Relaxed structures: SiO2

One point defect at a time was put into SiO2: O vacancy (site 2 of 8); Si vacancy (site 3 of 4); Li interstitial. The perfect cell has 24 atoms. Its lattice was held, and the atoms relaxed.

A neutral Si vacancy (site 3 of 4) in SiO2 (P1), 24-atom cell, spin-polarized, relaxed in PBE (VASP):
23
Lattice="3.0962 -3.505 -6.0713 -3.4313 3.4528 -6.0578 3.3981 6.9913 0.0175" pbc="T T T"
Si 2.214 6.451 -10.449
O 1.062 5.335 -10.135
O 3.648 6 -9.848
O 1.854 7.838 -9.664
O 1.973 2.829 -9.162
Si -1.508 2.335 -9.079
O -0.285 2.655 -7.897
O -0.13 4.108 -7.915
O 5.757 3.209 -5.997
O 1.85 2.81 -5.842
O -0.374 1.878 -4.558
Si 0.896 2.903 -4.507
O 1.138 6.961 -4.276
O 2.394 -0.027 -4.164
O 0.338 4.378 -4.149
Si 1.722 8.387 -3.692
Si 3.137 1.264 -3.46
O 2.033 2.478 -3.377
Si 0.395 5.791 -3.354
O 3.929 6.167 -2.237
O 2.168 8.139 -2.128
O 1.341 5.614 -2.007
Si 2.523 6.644 -1.538

A neutral Li interstitial in SiO2 (P1), 24-atom cell, relaxed in PBE (VASP):
25
Lattice="3.0962 -3.505 -6.0713 -3.4313 3.4528 -6.0578 3.3981 6.9913 0.0175" pbc="T T T"
Si 2.272 6.355 -10.572
O 3.452 5.813 -9.591
Si -1.381 2.167 -9.223
O 2.25 2.742 -8.347
O 0.333 4.581 -8.183
O -0.269 1.976 -8.03
O 5.277 4.537 -8.047
Si 0.849 3.11 -7.621
Li 4.408 0.688 -6.349
O 1.092 3.189 -6.027
O -0.236 9.992 -6.02
O 4.422 1.822 -4.651
O -0.558 1.839 -4.467
Si 0.655 2.93 -4.487
O 2.619 -0.107 -4.197
O 5.157 4.324 -3.953
O 1.101 6.804 -4.029
O 0.129 4.311 -3.798
Si 3.173 1.353 -3.639
O 1.975 2.451 -3.64
Si 1.624 8.288 -3.515
Si 0.471 5.675 -3.01
O 0.658 -0.781 -2.499
O 1.605 5.421 -1.789
Si 2.802 6.582 -1.536
